Relaxed structures: CaAgAs

In CaAgAs, a fraction x of the As atoms was replaced by P. Every composition used one cell of 9 atoms with 3 of these sites, and the atoms and the lattice relaxed.

CaAgAs (P-62m), relaxed in PBEsol (VASP):
{"group": "P-62m", "cell": {"a": 7.104, "c": 4.251}, "sites": [["Ag", "3f", 0, 0.2493, 0], ["As", "1b", 0, 0, 0.5], ["As", "2c", "1/3", "2/3", 0], ["Ca", "3g", 0, 0.5857, 0.5]]}

CaAgP (P-62m), relaxed in PBEsol (VASP):
{"group": "P-62m", "cell": {"a": 6.926, "c": 4.149}, "sites": [["Ag", "3f", 0, 0.2512, 0], ["Ca", "3g", 0, 0.5871, 0.5], ["P", "1b", 0, 0, 0.5], ["P", "2c", "1/3", "2/3", 0]]}
